Relaxed structures: Al4P3Sb

In Al4P3Sb, every Sb atom was replaced by N or Bi. Each began in the structure of Al4P3Sb, and the atoms and the lattice relaxed within its symmetry.

Al4P3Sb (R3m), relaxed in r2SCAN (our DFT code):
{"group": "R3m", "cell": {"a": 3.99, "c": 39.279}, "sites": [["Al", "3a", 0, 0, 0.2479], ["Al", "3a", 0, 0, 0.5019], ["Al", "3a", 0, 0, 0.7559], ["Al", "3a", 0, 0, 0.9936], ["P", "3a", 0, 0, 0.1874], ["P", "3a", 0, 0, 0.4414], ["P", "3a", 0, 0, 0.9333], ["Sb", "3a", 0, 0, 0.6885]]}

Al4P3Sb (R3m), relaxed in optB88-vdW (VASP):
{"group": "R3m", "cell": {"a": 4.008, "c": 39.482}, "sites": [["Al", "3a", 0, 0, 0.0065], ["Al", "3a", 0, 0, 0.244], ["Al", "3a", 0, 0, 0.4981], ["Al", "3a", 0, 0, 0.7521], ["P", "3a", 0, 0, 0.0667], ["P", "3a", 0, 0, 0.5585], ["P", "3a", 0, 0, 0.8126], ["Sb", "3a", 0, 0, 0.3115]]}

Al4P3Sb (R3m), relaxed in r2SCAN+SOC (our DFT code):
{"group": "R3m", "cell": {"a": 3.989, "c": 39.282}, "sites": [["Al", "3a", 0, 0, 0.0064], ["Al", "3a", 0, 0, 0.2441], ["Al", "3a", 0, 0, 0.4981], ["Al", "3a", 0, 0, 0.7521], ["P", "3a", 0, 0, 0.0667], ["P", "3a", 0, 0, 0.5586], ["P", "3a", 0, 0, 0.8126], ["Sb", "3a", 0, 0, 0.3115]]}

Al4P3Sb (R3m), relaxed in r2SCAN-L (VASP):
{"group": "R3m", "cell": {"a": 3.976, "c": 39.165}, "sites": [["Al", "3a", 0, 0, 0.0066], ["Al", "3a", 0, 0, 0.2439], ["Al", "3a", 0, 0, 0.498], ["Al", "3a", 0, 0, 0.7521], ["P", "3a", 0, 0, 0.0668], ["P", "3a", 0, 0, 0.5585], ["P", "3a", 0, 0, 0.8125], ["Sb", "3a", 0, 0, 0.3115]]}

Al4P3Sb (R3m), relaxed in rev-vdW-DF2 (CP2K):
{"group": "R3m", "cell": {"a": 4.008, "c": 39.479}, "sites": [["Al", "3a", 0, 0, 0.2479], ["Al", "3a", 0, 0, 0.502], ["Al", "3a", 0, 0, 0.7561], ["Al", "3a", 0, 0, 0.9935], ["P", "3a", 0, 0, 0.1874], ["P", "3a", 0, 0, 0.4415], ["P", "3a", 0, 0, 0.9332], ["Sb", "3a", 0, 0, 0.6884]]}

Al4P3N (R3m), relaxed in r2SCAN (our DFT code):
{"group": "R3m", "cell": {"a": 3.686, "c": 36.395}, "sites": [["Al", "3a", 0, 0, 0.2597], ["Al", "3a", 0, 0, 0.5032], ["Al", "3a", 0, 0, 0.7473], ["Al", "3a", 0, 0, 0.9919], ["N", "3a", 0, 0, 0.3115], ["P", "3a", 0, 0, 0.0564], ["P", "3a", 0, 0, 0.5679], ["P", "3a", 0, 0, 0.8121]]}

Al4P3N (R3m), relaxed in r2SCAN-L (VASP):
{"group": "R3m", "cell": {"a": 3.674, "c": 36.255}, "sites": [["Al", "3a", 0, 0, 0.0081], ["Al", "3a", 0, 0, 0.2526], ["Al", "3a", 0, 0, 0.4969], ["Al", "3a", 0, 0, 0.7405], ["N", "3a", 0, 0, 0.6884], ["P", "3a", 0, 0, 0.1878], ["P", "3a", 0, 0, 0.4321], ["P", "3a", 0, 0, 0.9436]]}

Al4P3N (R3m), relaxed in rev-vdW-DF2 (CP2K):
{"group": "R3m", "cell": {"a": 3.705, "c": 36.528}, "sites": [["Al", "3a", 0, 0, 0.2594], ["Al", "3a", 0, 0, 0.5031], ["Al", "3a", 0, 0, 0.7474], ["Al", "3a", 0, 0, 0.992], ["N", "3a", 0, 0, 0.3115], ["P", "3a", 0, 0, 0.0566], ["P", "3a", 0, 0, 0.5678], ["P", "3a", 0, 0, 0.8122]]}

Al4P3Bi (R3m), relaxed in PBEsol (our DFT code):
{"group": "R3m", "cell": {"a": 3.984, "c": 39.73}, "sites": [["Al", "3a", 0, 0, 0.2468], ["Al", "3a", 0, 0, 0.5026], ["Al", "3a", 0, 0, 0.7585], ["Al", "3a", 0, 0, 0.9908], ["Bi", "3a", 0, 0, 0.6897], ["P", "3a", 0, 0, 0.1872], ["P", "3a", 0, 0, 0.4427], ["P", "3a", 0, 0, 0.9317]]}

Al4P3Bi (R3m), relaxed in optB88-vdW (VASP):
{"group": "R3m", "cell": {"a": 4.023, "c": 39.969}, "sites": [["Al", "3a", 0, 0, 0.2469], ["Al", "3a", 0, 0, 0.5026], ["Al", "3a", 0, 0, 0.7582], ["Al", "3a", 0, 0, 0.9911], ["Bi", "3a", 0, 0, 0.6893], ["P", "3a", 0, 0, 0.1873], ["P", "3a", 0, 0, 0.4427], ["P", "3a", 0, 0, 0.9319]]}

Al4P3Bi (R3m), relaxed in r2SCAN+SOC (our DFT code):
{"group": "R3m", "cell": {"a": 4.0, "c": 39.711}, "sites": [["Al", "3a", 0, 0, 0.2471], ["Al", "3a", 0, 0, 0.5024], ["Al", "3a", 0, 0, 0.7579], ["Al", "3a", 0, 0, 0.9915], ["Bi", "3a", 0, 0, 0.6892], ["P", "3a", 0, 0, 0.1873], ["P", "3a", 0, 0, 0.4424], ["P", "3a", 0, 0, 0.9321]]}

Al4P3Bi (R3m), relaxed in r2SCAN-L (VASP):
{"group": "R3m", "cell": {"a": 3.993, "c": 39.606}, "sites": [["Al", "3a", 0, 0, 0.2471], ["Al", "3a", 0, 0, 0.5025], ["Al", "3a", 0, 0, 0.7578], ["Al", "3a", 0, 0, 0.9915], ["Bi", "3a", 0, 0, 0.6892], ["P", "3a", 0, 0, 0.1874], ["P", "3a", 0, 0, 0.4425], ["P", "3a", 0, 0, 0.9321]]}

Al4P3Bi (R3m), relaxed in rev-vdW-DF2 (CP2K):
{"group": "R3m", "cell": {"a": 4.024, "c": 39.928}, "sites": [["Al", "3a", 0, 0, 0.0087], ["Al", "3a", 0, 0, 0.2418], ["Al", "3a", 0, 0, 0.4974], ["Al", "3a", 0, 0, 0.753], ["Bi", "3a", 0, 0, 0.3109], ["P", "3a", 0, 0, 0.0681], ["P", "3a", 0, 0, 0.5574], ["P", "3a", 0, 0, 0.8127]]}
